Computed properties of MgLu2 (R32)

This crystal was built from MgY2 (R32) by replacing Y by Lu.

PBEsol: plane-wave DFT (VASP), gave the structure
PET-MAD-S 1.6: machine-learned potential, relaxed for itself

Computing times, on virtual CPUs of a shared server
Method | k-points | One run
PBEsol (VASP) | 8×8×8 | 3.6 min on 1 CPU
r2SCAN+rVV10 (VASP) | 8×8×8 | 6.9 min on 2 CPUs
PET-MAD-S 1.6 | n/a | under 1 s on 1 CPU
One run is the wall time to compute the 6-atom cell from scratch, at fixed geometry with those k-points, plus any analysis of its bands, orbitals and charges, which differs between methods.

The density of states is a broadened average over interpolated bands, and can be 20% or more from the value at the Fermi level itself. The k-mesh alone can make changes of about 3% in the density of states, so its trend here is hardly resolved.

The crystal is trigonal (R32). Its primitive cell in extended XYZ format, in Å:
6
Lattice="2.8795 1.6625 5.477 -2.8795 1.6625 5.477 0 -3.3249 5.477" pbc="T T T"
Mg 0 0 2.737
Mg 0 0 13.694
Lu -1.929 0.015 5.477
Lu 0.951 -1.678 5.477
Lu 0 0 8.215
Lu 0.978 1.662 5.477

Property | PBEsol | PET-MAD-S 1.6
Formation energy (eV/atom) | 0.068 | 0.035
Volume per atom (Å³) | 26.22 | 26.52
Bulk modulus (GPa) | n/a | 44
Density of states within 0.4 eV of E_F (states/eV per atom) | 1.25 | n/a

It has no band gap in PBEsol, and the states at the Fermi level are mainly Lu d and Lu p.

At 0 K, PET-MAD-S 1.6 finds no imaginary vibration in a supercell of 48 atoms. In PBEsol it is unstable against its elements.